KTlSe3 (Cmc21)

The starting structure is a calculated one, made by putting other elements into a structure from the Materials Project or the Crystallography Open Database and relaxing it with the learned potential PET-OMat.

How was it computed?
Our DFT code relaxed the cell in HSE06, with our DFT code's soft PAW datasets, plane waves to 420 eV, Gaussian smearing of 0.02 eV. That geometry also served for r2SCAN+SOC (our DFT code). A copy was also relaxed with r2SCAN (our DFT code).

Computing times, on virtual CPUs of a shared AMD EPYC server
Method | k-points | One run
HSE06 (our DFT code) | 4×4×3 | 2.2 min on 2 CPUs
r2SCAN (our DFT code) | 4×4×3 | 68 s on 1 CPU
r2SCAN+SOC (our DFT code) | 4×4×3 | 75 s on 6 CPUs
TASK (VASP) | 4×4×3 | not given
HISS+SOC (our DFT code) | 2×2×2 | 2.6 min on 2 CPUs
One run is the wall time to compute the 10-atom cell from scratch, at fixed geometry with those k-points, plus any analysis of its bands, orbitals and charges, which differs between methods.

Where are the atoms?
The crystal is orthorhombic (Cmc21). Its primitive cell in JSON:
{"lattice_angstrom": [[3.8079, 5.346, 0.0], [3.8079, -5.346, 0.0], [0.0, 0.0, -7.6538]], "species": ["K", "K", "Se", "Se", "Se", "Se", "Se", "Se", "Tl", "Tl"], "fractional": [[0.0934, 0.9066, 0.5037], [0.9066, 0.0934, 0.0037], [0.2131, 0.7869, 0.9383], [0.7869, 0.2131, 0.4383], [0.4043, 0.0769, 0.1236], [0.5957, 0.9231, 0.6236], [0.9231, 0.5957, 0.1236], [0.0769, 0.4043, 0.6236], [0.4116, 0.5884, 0.3058], [0.5884, 0.4116, 0.8058]]}

What is known of its stability?
At 0 K, PBEsol in our DFT code finds no imaginary vibration at the zone centre.

What does the calculation predict?
Property | HSE06 | r2SCAN | r2SCAN+SOC
Band gap (eV) | 1.17 | 0.62 | 0.60
Formation energy (eV/atom) | −0.577 | −0.628 | n/a
Volume per atom (Å³) | 31.16 | 30.35 | n/a
Harmonic-mean electron mass (m_e) | n/a | 0.281 | 0.263

In HSE06 the gap is indirect. PBEsol in our DFT code disagrees on the band gap, giving 0.21 eV.